Relaxed structures: MoS2

A uniaxial stress strained a sheet of MoS2 along a shortest lattice vector. Positive strain is tensile. The atoms and the rest of the lattice relaxed, so that the only stress is the imposed one.

A sheet of MoS2, +0.75% uniaxial strain along a shortest lattice vector, relaxed in PBEsol (GPAW):
3
Lattice="3.1633 0 0 -1.5816 2.7143 0 0 0 16.1259" pbc="T T F"
S 0 1.811 6.507
Mo 1.582 2.712 8.063
S 0 1.811 9.62

A sheet of MoS2, +1.5% uniaxial strain along a shortest lattice vector, relaxed in PBEsol (GPAW):
3
Lattice="3.1868 0 0 -1.5934 2.7094 0 0 0 16.1259" pbc="T T F"
S 0 1.808 6.51
Mo 1.593 2.705 8.063
S 0 1.808 9.617

A sheet of MoS2, +3% uniaxial strain along a shortest lattice vector, relaxed in PBEsol (GPAW):
3
Lattice="3.2339 0 0 -1.617 2.6991 0 0 0 16.1259" pbc="T T F"
S 0 1.804 6.516
Mo 1.617 2.691 8.063
S 0 1.804 9.611

A sheet of MoS2, +3% uniaxial strain along a shortest lattice vector, other dimensions held, relaxed in PBEsol (GPAW):
3
Lattice="3.2339 0 0 -1.617 2.7191 0 0 0 16.1259" pbc="T T F"
S 0 1.816 6.52
Mo 1.617 2.713 8.063
S 0 1.816 9.607
